Relaxed structures: MgSb2F8

One point defect at a time was put into a sheet of MgSb2F8: F vacancy (site 1 of 3); F vacancy (site 3 of 3); Sb vacancy. The perfect cell has 33 atoms. Its lattice was held, and the atoms relaxed.

A sheet of MgSb2F8, relaxed in r2SCAN:
33
Lattice="9.7243 5.548 0 -7.2655 5.3743 0 0 0 15.9817" pbc="T T F"
Sb -4.413 3.264 6.507
Sb 1.25 3.322 6.507
Sb -0.352 8.754 6.507
F -6.016 4.45 6.686
F -0.352 4.508 6.686
F 5.311 4.566 6.686
F 0.104 1.663 6.926
F -3.162 4.846 6.926
F 2.502 4.904 6.926
F 8.165 4.962 6.926
F -1.499 7.095 6.926
F 4.165 7.153 6.926
F -2.75 2.034 7.477
F 2.913 2.092 7.477
F 1.311 7.524 7.477
Mg 0 0 7.991
Mg -1.602 5.432 7.991
Mg 4.061 5.49 7.991
F -4.515 3.34 8.505
F 1.148 3.398 8.505
F -0.454 8.83 8.505
F -1.706 3.77 9.056
F 3.957 3.827 9.056
F -5.706 5.96 9.056
F -0.043 6.018 9.056
F 5.621 6.076 9.056
F 2.355 9.26 9.056
F -1.25 0.925 9.296
F -2.852 6.357 9.296
F 2.811 6.415 9.296
Sb -2.852 2.11 9.475
Sb 2.811 2.168 9.475
Sb 1.209 7.6 9.475

A sheet of MgSb2F8, relaxed in PBEsol:
33
Lattice="9.8184 5.562 0 -7.3737 5.4544 0 0 0 15.9817" pbc="T T F"
Sb -4.488 3.32 6.528
Sb 1.243 3.356 6.528
Sb -0.4 8.846 6.528
F -6.102 4.514 6.696
F -0.371 4.549 6.696
F 5.36 4.585 6.696
F 0.111 1.66 6.905
F -3.198 4.898 6.905
F 2.533 4.934 6.905
F 8.264 4.969 6.905
F -1.532 7.15 6.905
F 4.199 7.186 6.905
F -2.799 2.07 7.445
F 2.932 2.106 7.445
F 1.289 7.596 7.445
Mg 0 0 7.991
Mg -1.643 5.49 7.991
Mg 4.088 5.526 7.991
F -4.575 3.384 8.536
F 1.156 3.42 8.536
F -0.487 8.91 8.536
F -1.754 3.83 9.077
F 3.976 3.866 9.077
F -5.819 6.047 9.077
F -0.088 6.083 9.077
F 5.643 6.119 9.077
F 2.333 9.356 9.077
F -1.272 0.941 9.286
F -2.915 6.431 9.286
F 2.816 6.467 9.286
Sb -2.886 2.134 9.453
Sb 2.845 2.17 9.453
Sb 1.202 7.661 9.453

A sheet of MgSb2F8, relaxed in r2SCAN+D3(BJ)-ATM:
33
Lattice="9.6851 5.5453 0 -7.2172 5.3387 0 0 0 15.9817" pbc="T T F"
Sb -4.378 3.238 6.501
Sb 1.256 3.307 6.501
Sb -0.327 8.715 6.501
F -5.98 4.424 6.675
F -0.346 4.492 6.675
F 5.288 4.561 6.675
F 0.1 1.66 6.926
F -3.141 4.827 6.926
F 2.493 4.895 6.926
F 8.127 4.964 6.926
F -1.484 7.067 6.926
F 4.151 7.136 6.926
F -2.727 2.017 7.48
F 2.907 2.086 7.48
F 1.324 7.494 7.48
Mg 0 0 7.991
Mg -1.583 5.408 7.991
Mg 4.051 5.476 7.991
F -4.49 3.321 8.501
F 1.144 3.39 8.501
F -0.439 8.798 8.501
F -1.683 3.748 9.056
F 3.951 3.817 9.056
F -5.66 5.92 9.056
F -0.025 5.989 9.056
F 5.609 6.057 9.056
F 2.368 9.224 9.056
F -1.237 0.915 9.307
F -2.82 6.323 9.307
F 2.814 6.391 9.307
Sb -2.839 2.1 9.481
Sb 2.795 2.169 9.481
Sb 1.211 7.577 9.481

A neutral F vacancy (site 1 of 3) in a sheet of MgSb2F8, 33-atom cell, spin-polarized, relaxed in r2SCAN:
32
Lattice="9.7243 5.548 0 -7.2655 5.3743 0 0 0 15.9817" pbc="T T F"
Sb 1.296 3.288 6.455
F -0.358 4.512 6.456
Sb -4.403 3.287 6.552
Sb -0.371 8.738 6.552
F 5.319 4.573 6.715
F 3.704 9.988 6.715
F 0.109 1.623 6.84
F 2.541 4.911 6.84
F 8.157 4.937 6.921
F 4.187 7.167 6.921
F -3.172 4.891 7.063
F -1.545 7.092 7.063
F 2.899 2.103 7.432
F -2.726 2.078 7.511
F 1.277 7.488 7.511
Mg -1.424 5.3 7.863
Mg -0.006 0.029 7.987
Mg 4.031 5.488 7.987
F 1.031 3.485 8.359
F -0.441 8.855 8.552
F 5.189 8.868 8.552
F -1.767 3.843 9.119
F 3.93 3.843 9.065
F -5.729 5.982 9.065
F -0.131 6.055 9.119
F 5.608 6.099 9.054
F 2.329 9.265 9.054
F 2.802 6.424 9.294
F 8.463 6.479 9.294
Sb 3.023 2.011 9.453
Sb 1.207 7.61 9.506
Sb 6.862 7.656 9.506

A neutral F vacancy (site 1 of 3) in a sheet of MgSb2F8, 33-atom cell, spin-polarized, relaxed in PBEsol:
32
Lattice="9.8184 5.562 0 -7.3737 5.4544 0 0 0 15.9817" pbc="T T F"
Sb 1.301 3.313 6.474
F -0.366 4.546 6.472
Sb -4.481 3.343 6.571
Sb -0.42 8.833 6.571
F 5.369 4.598 6.725
F 3.707 10.063 6.725
F 0.124 1.62 6.826
F 2.576 4.933 6.826
F 8.254 4.945 6.907
F 4.22 7.203 6.907
F -3.211 4.945 7.034
F -1.581 7.149 7.034
F 2.922 2.113 7.403
F -2.776 2.113 7.476
F 1.254 7.562 7.476
Mg -1.463 5.357 7.851
Mg -0.005 0.027 7.991
Mg 4.061 5.523 7.991
F 1.06 3.491 8.4
F -0.482 8.931 8.58
F 5.225 8.935 8.58
F -1.811 3.905 9.126
F 3.952 3.881 9.088
F -5.84 6.066 9.088
F -0.176 6.115 9.126
F 5.633 6.146 9.079
F 2.304 9.358 9.079
F -1.283 0.951 9.282
F 2.803 6.474 9.282
Sb 3.008 2.05 9.442
Sb -2.892 2.14 9.481
Sb 1.195 7.666 9.481

A neutral F vacancy (site 1 of 3) in a sheet of MgSb2F8, 33-atom cell, spin-polarized, relaxed in r2SCAN+D3(BJ)-ATM:
32
Lattice="9.6851 5.5453 0 -7.2172 5.3387 0 0 0 15.9817" pbc="T T F"
Sb -4.367 3.26 6.546
Sb 1.296 3.278 6.45
F -0.356 4.5 6.456
Sb -0.345 8.698 6.546
F 5.297 4.567 6.702
F 3.702 9.959 6.702
F 0.101 1.622 6.838
F 2.53 4.905 6.838
F 8.121 4.94 6.918
F 4.171 7.149 6.918
F -3.153 4.869 7.066
F -1.528 7.066 7.066
F 2.896 2.095 7.426
F -2.699 2.062 7.518
F 1.289 7.453 7.518
Mg -1.41 5.28 7.874
Mg -0.007 0.031 7.985
Mg 4.019 5.474 7.985
F 1.031 3.474 8.356
F -0.423 8.826 8.549
F 5.173 8.843 8.549
F -1.754 3.828 9.131
F 3.928 3.829 9.057
F -5.678 5.938 9.057
F -0.123 6.034 9.131
F 5.595 6.079 9.051
F 2.344 9.231 9.051
F -1.247 0.922 9.307
F 2.804 6.399 9.307
Sb 3.027 1.997 9.445
Sb 1.213 7.589 9.515
Sb 6.834 7.641 9.515

A neutral F vacancy (site 3 of 3) in a sheet of MgSb2F8, 33-atom cell, spin-polarized, relaxed in r2SCAN:
32
Lattice="9.7243 5.548 0 -7.2655 5.3743 0 0 0 15.9817" pbc="T T F"
Sb -0.361 8.774 6.492
Sb 5.29 8.815 6.492
F -0.247 4.43 6.598
F -6.032 4.467 6.68
F 5.29 4.576 6.68
Sb 1.353 3.246 6.757
F -3.154 4.864 6.85
F 8.149 4.97 6.944
F -1.513 7.082 6.85
F 4.153 7.166 6.944
F 0.042 1.678 7.016
F 2.469 4.959 7.016
F 1.314 7.565 7.462
F 6.937 7.567 7.462
Mg -1.55 5.394 7.883
Mg 4.071 5.512 8.025
Mg 2.44 10.907 8.025
F -4.51 3.383 8.482
F -0.493 8.812 8.482
F 1.013 3.498 8.677
F -1.695 3.759 8.966
F -0.029 6.011 8.966
F 4.014 3.84 9.06
F -5.701 5.902 9.06
F 5.62 6.098 9.086
F 2.334 9.254 9.086
F -2.791 6.312 9.199
F 2.813 6.445 9.318
F 8.446 6.462 9.318
Sb -2.852 2.137 9.464
Sb 2.877 2.119 9.461
Sb 1.183 7.592 9.464

A neutral F vacancy (site 3 of 3) in a sheet of MgSb2F8, 33-atom cell, spin-polarized, relaxed in PBEsol:
32
Lattice="9.8184 5.562 0 -7.3737 5.4544 0 0 0 15.9817" pbc="T T F"
Sb -0.406 8.861 6.514
Sb 5.314 8.882 6.514
F -0.275 4.478 6.611
F -6.113 4.527 6.691
F 5.343 4.592 6.691
Sb 1.333 3.289 6.768
F -3.192 4.914 6.828
F -1.545 7.14 6.828
F 8.251 4.975 6.922
F 4.19 7.197 6.922
F 0.061 1.668 6.992
F 2.511 4.979 6.992
F 1.293 7.627 7.433
F 6.991 7.62 7.433
Mg -1.6 5.459 7.888
Mg 4.102 5.548 8.026
Mg 2.428 10.996 8.026
F -4.567 3.423 8.515
F -0.521 8.891 8.515
F 1.008 3.529 8.707
F -1.745 3.826 8.991
F -0.081 6.074 8.991
F 4.034 3.88 9.082
F -5.815 5.988 9.082
F 5.647 6.141 9.105
F 2.313 9.346 9.105
F -2.873 6.4 9.179
F 2.818 6.492 9.309
F 8.523 6.493 9.309
Sb 2.889 2.138 9.413
Sb -2.881 2.161 9.445
Sb 1.178 7.649 9.445

A neutral F vacancy (site 3 of 3) in a sheet of MgSb2F8, 33-atom cell, spin-polarized, relaxed in r2SCAN+D3(BJ)-ATM:
32
Lattice="9.6851 5.5453 0 -7.2172 5.3387 0 0 0 15.9817" pbc="T T F"
Sb -0.335 8.734 6.485
Sb 5.286 8.786 6.485
F -0.235 4.41 6.591
F -5.997 4.439 6.669
F 5.268 4.573 6.669
Sb 1.365 3.227 6.763
F -3.134 4.845 6.849
F -1.499 7.055 6.849
F 8.111 4.972 6.943
F 4.138 7.149 6.943
F 0.038 1.675 7.017
F 2.461 4.949 7.017
F 1.329 7.535 7.465
F 6.919 7.545 7.465
Mg -1.53 5.368 7.88
Mg 4.06 5.499 8.024
Mg 2.449 10.869 8.024
F -4.485 3.363 8.478
F -0.477 8.781 8.478
F 1.011 3.489 8.682
F -1.677 3.738 8.966
F -0.014 5.986 8.966
F 4.008 3.826 9.055
F -5.652 5.863 9.055
F 5.607 6.078 9.088
F 2.348 9.22 9.088
F -2.761 6.278 9.202
F 2.814 6.419 9.329
F 8.421 6.452 9.329
Sb -2.839 2.126 9.47
Sb 2.861 2.12 9.473
Sb 1.187 7.569 9.47

A neutral Sb vacancy in a sheet of MgSb2F8, 33-atom cell, spin-polarized, relaxed in r2SCAN:
32
Lattice="9.7243 5.548 0 -7.2655 5.3743 0 0 0 15.9817" pbc="T T F"
F 2.238 2.591 5.978
Sb -4.371 3.236 6.57
Sb -0.313 8.723 6.57
F -5.93 4.486 6.702
F 5.301 4.473 6.702
F 8.226 4.954 6.882
F 4.19 7.097 6.882
F -0.015 1.912 7.039
F -0.057 4.289 7.04
F -3.036 4.722 6.983
F 2.229 4.945 7.039
F -1.343 7.011 6.983
F 6.904 7.461 7.49
F 1.407 7.627 7.49
Sb 1.499 3.138 7.604
Mg 0.086 0.13 7.917
Mg 3.962 5.37 7.917
Mg -1.42 5.298 8.091
F 1.774 1.325 8.399
F 3.314 3.406 8.399
F 5.192 8.821 8.547
F -0.395 8.866 8.547
F 5.532 5.912 9.024
F 2.486 9.392 9.024
F -1.797 3.616 9.149
F 0.078 6.151 9.149
F 0.886 3.592 9.313
F -2.664 6.217 9.252
F 2.887 6.439 9.278
F 8.474 6.393 9.278
Sb 6.824 7.498 9.497
Sb 1.347 7.692 9.497

A neutral Sb vacancy in a sheet of MgSb2F8, 33-atom cell, spin-polarized, relaxed in PBEsol:
32
Lattice="9.8184 5.562 0 -7.3737 5.4544 0 0 0 15.9817" pbc="T T F"
F 2.227 2.628 5.972
Sb -4.446 3.289 6.598
Sb -0.358 8.815 6.598
F 5.341 4.476 6.715
F -6.003 4.563 6.715
F 8.325 4.966 6.847
F 4.22 7.128 6.847
F -0.036 1.939 7.028
F -3.061 4.746 6.963
F 2.223 4.993 7.028
F -1.346 7.064 6.963
F -0.081 4.335 7.051
F 6.937 7.494 7.452
F 1.397 7.716 7.452
Sb 1.483 3.178 7.61
Mg 0.086 0.149 7.907
Mg 3.971 5.4 7.907
Mg -1.447 5.345 8.126
F 1.755 1.354 8.411
F 3.306 3.452 8.411
F 5.221 8.861 8.585
F -0.412 8.956 8.585
F 5.545 5.935 9.03
F 2.48 9.503 9.03
F -1.835 3.626 9.168
F 0.083 6.219 9.168
F 0.867 3.634 9.329
F -2.673 6.252 9.261
F 8.529 6.397 9.266
F 2.912 6.515 9.266
Sb 6.875 7.515 9.471
Sb 1.358 7.769 9.471

A neutral Sb vacancy in a sheet of MgSb2F8, 33-atom cell, spin-polarized, relaxed in r2SCAN+D3(BJ)-ATM:
32
Lattice="9.6851 5.5453 0 -7.2172 5.3387 0 0 0 15.9817" pbc="T T F"
F 2.245 2.576 5.978
Sb -4.337 3.209 6.562
Sb -0.287 8.684 6.562
F -5.899 4.453 6.688
F 5.283 4.475 6.688
F 8.191 4.955 6.885
F 4.178 7.078 6.885
F -0.012 1.902 7.036
F -0.054 4.276 7.039
F -3.019 4.707 6.979
F 2.228 4.931 7.036
F -1.333 6.986 6.979
F 6.892 7.442 7.496
F 1.42 7.592 7.496
Sb 1.502 3.125 7.602
Mg 0.09 0.127 7.92
Mg 3.956 5.354 7.92
Mg -1.414 5.283 8.091
F 1.777 1.312 8.396
F 3.317 3.393 8.396
F -0.382 8.832 8.542
F 5.179 8.802 8.542
F 5.523 5.895 9.026
F 2.498 9.354 9.026
F -1.784 3.607 9.153
F 0.08 6.127 9.153
F 0.892 3.577 9.311
F -2.655 6.2 9.258
F 2.886 6.409 9.289
F 8.452 6.387 9.289
Sb 6.799 7.488 9.503
Sb 1.348 7.667 9.503
